NdBiSbO4I (I4/mmm)

NdBiSbO4I was built from NdBi2O4I (P4/mmm) by replacing 50% of the Bi by Sb in an ordered pattern.

How was it computed?
PBEsol: plane-wave DFT (VASP), gave the structure
SevenNet-0: machine-learned potential, relaxed for itself

Computing times, on virtual CPUs of a shared Intel Xeon server
Method | k-points | One run
PBEsol (VASP) | 5×5×5 | 5.1 min on 16 CPUs
r2SCAN (VASP) | 5×5×5 | 39 min on 8 CPUs
HSE06 (VASP) | 3×3×3 | 31 min on 16 CPUs
SevenNet-0 | n/a | under 1 s on 1 CPU
One run is the wall time to compute the 16-atom cell from scratch, at fixed geometry with those k-points, plus any analysis of its bands, orbitals and charges, which differs between methods.

PBEsol often misses the gap of magnetic compounds like this one. The formation energy's elemental references include the I2 molecule. PBEsol: Without U the 4f levels lie too near the Fermi level. The spins were started parallel, and another order may lie lower.

Where are the atoms?
The crystal is tetragonal (I4/mmm). Its primitive cell in POSCAR format:
NdBiSbO4I
1.0
-3.8964 3.8964 0
-3.8964 -3.8964 0
3.8964 0 9.4221
O I Nd Sb Bi
8 2 2 2 2
Direct
0.3208 0.8208 0.1527
0.8319 0.3319 0.1527
0.6792 0.1792 0.8473
0.1681 0.6681 0.8473
0.8319 0.8208 0.1527
0.3208 0.3319 0.1527
0.1681 0.1792 0.8473
0.6792 0.6681 0.8473
0.25 0.25 0.5
0.75 0.75 0.5
0 0 0
0.5 0.5 0
0.1276 0.6276 0.2552
0.8724 0.3724 0.7448
0.6368 0.1368 0.2735
0.3632 0.8632 0.7265

What does the calculation predict?
Property | Method and value
Formation energy (eV/atom) | PBEsol gives −2.005, SevenNet-0 gives −1.958
Spin moment per atom (μB) | PBEsol gives 0.37
Volume per atom (Å³) | PBEsol gives 17.88, SevenNet-0 gives 19.00

It has no band gap in PBEsol, and the states at the Fermi level are mainly Nd f. r2SCAN in the program VASP disagrees on the band gap, giving 0.87 eV.

What is known of its stability?
At 0 K, SevenNet-0 finds no imaginary vibration in a supercell of 64 atoms. Its PBEsol energy of mixing from NdBi2O4I and NdSb2O4I in the P4/mmm structure is −15 meV/atom.